Relaxed structures: Cs2AgAuTe2

In Cs2AgAuTe2, every Te atom was replaced by S or Se. Each began in the structure of Cs2AgAuTe2, and the atoms and the lattice relaxed within its symmetry.

Cs2AgAuTe2 (P-6m2), relaxed in PBEsol (VASP):
{"group": "P-6m2", "cell": {"a": 4.729, "c": 11.078}, "sites": [["Ag", "1a", 0, 0, 0], ["Au", "1d", "1/3", "2/3", 0.5], ["Cs", "2i", "2/3", "1/3", 0.2503], ["Te", "1b", 0, 0, 0.5], ["Te", "1c", "1/3", "2/3", 0]]}

Cs2AgAuTe2 (P-6m2), relaxed in LDA+SOC (our DFT code):
{"group": "P-6m2", "cell": {"a": 4.664, "c": 10.822}, "sites": [["Ag", "1a", 0, 0, 0], ["Au", "1d", "1/3", "2/3", 0.5], ["Cs", "2i", "2/3", "1/3", 0.2503], ["Te", "1b", 0, 0, 0.5], ["Te", "1c", "1/3", "2/3", 0]]}

Cs2AgAuTe2 (P-6m2), relaxed in vdW-DF3-opt1 (Quantum ESPRESSO):
{"group": "P-6m2", "cell": {"a": 4.779, "c": 10.896}, "sites": [["Ag", "1a", 0, 0, 0], ["Au", "1d", "1/3", "2/3", 0.5], ["Cs", "2i", "2/3", "1/3", 0.2504], ["Te", "1b", 0, 0, 0.5], ["Te", "1c", "1/3", "2/3", 0]]}

Cs2AgAuTe2 (P-6m2), relaxed in HSE12 (our DFT code):
{"group": "P-6m2", "cell": {"a": 4.792, "c": 11.295}, "sites": [["Ag", "1a", 0, 0, 0], ["Au", "1d", "1/3", "2/3", 0.5], ["Cs", "2i", "2/3", "1/3", 0.2504], ["Te", "1b", 0, 0, 0.5], ["Te", "1c", "1/3", "2/3", 0]]}

Cs2AgAuTe2 (P-6m2), relaxed in WC (SIESTA):
{"group": "P-6m2", "cell": {"a": 4.796, "c": 10.869}, "sites": [["Ag", "1a", 0, 0, 0], ["Au", "1d", "1/3", "2/3", 0.5], ["Cs", "2i", "2/3", "1/3", 0.2511], ["Te", "1b", 0, 0, 0.5], ["Te", "1c", "1/3", "2/3", 0]]}

Cs2AgAuS2 (P-6m2), unstable to distortion according to a learned potential, relaxed in LDA+SOC (our DFT code):
{"group": "P-6m2", "cell": {"a": 4.245, "c": 10.313}, "sites": [["Ag", "1a", 0, 0, 0], ["Au", "1d", "1/3", "2/3", 0.5], ["Cs", "2i", "2/3", "1/3", 0.2485], ["S", "1b", 0, 0, 0.5], ["S", "1c", "1/3", "2/3", 0]]}

Cs2AgAuS2 (P-6m2), unstable to distortion according to a learned potential, relaxed in vdW-DF3-opt1 (Quantum ESPRESSO):
{"group": "P-6m2", "cell": {"a": 4.342, "c": 10.401}, "sites": [["Ag", "1a", 0, 0, 0], ["Au", "1d", "1/3", "2/3", 0.5], ["Cs", "2i", "2/3", "1/3", 0.2488], ["S", "1b", 0, 0, 0.5], ["S", "1c", "1/3", "2/3", 0]]}

Cs2AgAuS2 (P-6m2), unstable to distortion according to a learned potential, relaxed in r2SCAN (our DFT code):
{"group": "P-6m2", "cell": {"a": 4.374, "c": 10.641}, "sites": [["Ag", "1a", 0, 0, 0], ["Au", "1d", "1/3", "2/3", 0.5], ["Cs", "2i", "2/3", "1/3", 0.2487], ["S", "1b", 0, 0, 0.5], ["S", "1c", "1/3", "2/3", 0]]}

Cs2AgAuS2 (P-6m2), unstable to distortion according to a learned potential, relaxed in HSE12 (our DFT code):
{"group": "P-6m2", "cell": {"a": 4.379, "c": 10.624}, "sites": [["Ag", "1a", 0, 0, 0], ["Au", "1d", "1/3", "2/3", 0.5], ["Cs", "2i", "2/3", "1/3", 0.2497], ["S", "1b", 0, 0, 0.5], ["S", "1c", "1/3", "2/3", 0]]}

Cs2AgAuSe2 (P-6m2), relaxed in LDA+SOC (our DFT code):
{"group": "P-6m2", "cell": {"a": 4.423, "c": 10.439}, "sites": [["Ag", "1a", 0, 0, 0], ["Au", "1d", "1/3", "2/3", 0.5], ["Cs", "2i", "2/3", "1/3", 0.2491], ["Se", "1b", 0, 0, 0.5], ["Se", "1c", "1/3", "2/3", 0]]}

Cs2AgAuSe2 (P-6m2), relaxed in vdW-DF3-opt1 (Quantum ESPRESSO):
{"group": "P-6m2", "cell": {"a": 4.52, "c": 10.54}, "sites": [["Ag", "1a", 0, 0, 0], ["Au", "1d", "1/3", "2/3", 0.5], ["Cs", "2i", "2/3", "1/3", 0.2494], ["Se", "1b", 0, 0, 0.5], ["Se", "1c", "1/3", "2/3", 0]]}

Cs2AgAuSe2 (P-6m2), relaxed in r2SCAN (our DFT code):
{"group": "P-6m2", "cell": {"a": 4.55, "c": 10.806}, "sites": [["Ag", "1a", 0, 0, 0], ["Au", "1d", "1/3", "2/3", 0.5], ["Cs", "2i", "2/3", "1/3", 0.2493], ["Se", "1b", 0, 0, 0.5], ["Se", "1c", "1/3", "2/3", 0]]}

Cs2AgAuSe2 (P-6m2), relaxed in HSE12 (our DFT code):
{"group": "P-6m2", "cell": {"a": 4.552, "c": 10.829}, "sites": [["Ag", "1a", 0, 0, 0], ["Au", "1d", "1/3", "2/3", 0.5], ["Cs", "2i", "2/3", "1/3", 0.2501], ["Se", "1b", 0, 0, 0.5], ["Se", "1c", "1/3", "2/3", 0]]}

Cs2AgAuSe2 (P-6m2), relaxed in WC (SIESTA):
{"group": "P-6m2", "cell": {"a": 4.558, "c": 10.488}, "sites": [["Ag", "1a", 0, 0, 0], ["Au", "1d", "1/3", "2/3", 0.5], ["Cs", "2i", "2/3", "1/3", 0.2496], ["Se", "1b", 0, 0, 0.5], ["Se", "1c", "1/3", "2/3", 0]]}

Cs2AgAuSe2 (P-6m2), held on the lattice of Cs2AgAuTe2, relaxed in PBEsol (VASP):
{"group": "P-6m2", "cell": {"a": 4.729, "c": 11.078}, "sites": [["Ag", "1a", 0, 0, 0], ["Au", "1d", "1/3", "2/3", 0.5], ["Cs", "2i", "2/3", "1/3", 0.2499], ["Se", "1b", 0, 0, 0.5], ["Se", "1c", "1/3", "2/3", 0]]}

Cs2AgAuSe2 (P-6m2), held on the lattice of Cs2AgAuTe2, relaxed in LDA+SOC (our DFT code):
{"group": "P-6m2", "cell": {"a": 4.664, "c": 10.823}, "sites": [["Ag", "1a", 0, 0, 0], ["Au", "1d", "1/3", "2/3", 0.5], ["Cs", "2i", "2/3", "1/3", 0.2496], ["Se", "1b", 0, 0, 0.5], ["Se", "1c", "1/3", "2/3", 0]]}

Cs2AgAuSe2 (P-6m2), held on the lattice of Cs2AgAuTe2, relaxed in vdW-DF3-opt1 (Quantum ESPRESSO):
{"group": "P-6m2", "cell": {"a": 4.779, "c": 10.897}, "sites": [["Ag", "1a", 0, 0, 0], ["Au", "1d", "1/3", "2/3", 0.5], ["Cs", "2i", "2/3", "1/3", 0.2501], ["Se", "1b", 0, 0, 0.5], ["Se", "1c", "1/3", "2/3", 0]]}

Cs2AgAuSe2 (P-6m2), held on the lattice of Cs2AgAuTe2, relaxed in r2SCAN (our DFT code):
{"group": "P-6m2", "cell": {"a": 4.797, "c": 11.242}, "sites": [["Ag", "1a", 0, 0, 0], ["Au", "1d", "1/3", "2/3", 0.5], ["Cs", "2i", "2/3", "1/3", 0.25], ["Se", "1b", 0, 0, 0.5], ["Se", "1c", "1/3", "2/3", 0]]}

Cs2AgAuSe2 (P-6m2), held on the lattice of Cs2AgAuTe2, relaxed in HSE12 (our DFT code):
{"group": "P-6m2", "cell": {"a": 4.792, "c": 11.295}, "sites": [["Ag", "1a", 0, 0, 0], ["Au", "1d", "1/3", "2/3", 0.5], ["Cs", "2i", "2/3", "1/3", 0.2504], ["Se", "1b", 0, 0, 0.5], ["Se", "1c", "1/3", "2/3", 0]]}
